La2AgCuAs4 (P-4m2)

This crystal was derived from La2AgCuSb4 (P-4m2; itself made from LaAgSb2 by substitution) by replacing Sb by As.

How was it computed?
We optimised the atoms and lattice with plane-wave PBE in VASP, keeping the symmetry. For comparison we relaxed it with the machine-learned potential MACE-MPA-0.

Computing times, on virtual CPUs of a shared server
Method | k-points | One run
PBE (VASP) | 8×8×3 | 3.6 min on 1 CPU
MACE-MPA-0 | n/a | under 1 s on 1 CPU
One run is the wall time to compute the 8-atom cell from scratch, at fixed geometry with those k-points, plus any analysis of its bands, orbitals and charges, which differs between methods.

A machine-learned potential finds that this structure, once disturbed, distorts and gains at least 11 meV per atom. The density of states is a broadened average over interpolated bands, and can be 20% or more from the value at the Fermi level itself.

Where are the atoms?
The crystal is tetragonal (P-4m2). Its primitive cell in POSCAR format:
La2AgCuAs4
1.0
4.0736 0 0
0 4.0736 0
0 0 10.596
Cu Ag As La
1 1 4 2
Direct
0 0 0
0.5 0.5 0
0 0.5 0.8399
0.5 0 0.1601
0 0 0.5
0.5 0.5 0.5
0 0.5 0.264
0.5 0 0.736

What does the calculation predict?
Formation energy (eV/atom): PBE gives −0.827, MACE-MPA-0 gives −0.833
Volume per atom (Å³): PBE gives 21.98, MACE-MPA-0 gives 21.93
Density of states at E_F (states/eV per atom): PBE gives 0.23

It has no band gap in PBE. PBE in the program GPAW has no result, as it didn't converge within the allowed steps.

What is known of its stability?
At 0 K, MACE-MPA-0 finds it unstable, with imaginary vibration at the zone centre (down to 155i cm⁻¹).